Crystal record: Ta3Si4As2 (C222)

This crystal was built from V3Si4As2 (C222; itself made from VSi2 by substitution) by replacing V by Ta.

How was it computed?
Structure relaxed by PBEsol in the program GPAW. Relaxed separately: the machine-learned potential PET-OMat-S.

Computing times, on virtual CPUs of a shared server
Method | k-points | One run
PBEsol (GPAW) | 8×8×5 | 2.7 min on 4 CPUs
r2SCAN (GPAW) | 8×8×5 | 2.6 min on 8 CPUs
PET-OMat-S | n/a | under 1 s on 1 CPU
One run is the wall time to compute the 9-atom cell from scratch, at fixed geometry with those k-points, plus any analysis of its bands, orbitals and charges, which differs between methods.

The density of states is a broadened average over interpolated bands, and can be 20% or more from the value at the Fermi level itself.

Where are the atoms?
{"space_group": "C222 (No. 21)", "abc_angstrom": [4.815, 8.342, 6.692], "angles": [90, 90, 90], "sites": [["Si", "8l", 0.2494, 0.0787, 0.1582], ["Ta", "4k", 0.25, 0.75, 0.167], ["Ta", "2c", 0, 0.5, 0.5], ["As", "4h", 0, 0.1622, 0.5]]}

What is known of its stability?
At 0 K, PET-OMat-S finds no imaginary vibration in a supercell of 72 atoms.

What does the calculation predict?
Property | Method and value
Formation energy (eV/atom) | PBEsol gives −0.422, PET-OMat-S gives −0.310
Volume per atom (Å³) | PBEsol gives 14.93, PET-OMat-S gives 15.43
Bulk modulus (GPa) | PET-OMat-S gives 162
Density of states at E_F (states/eV per atom) | PBEsol gives 0.37

It has no band gap in PBEsol, and the states at the Fermi level are mainly Ta d.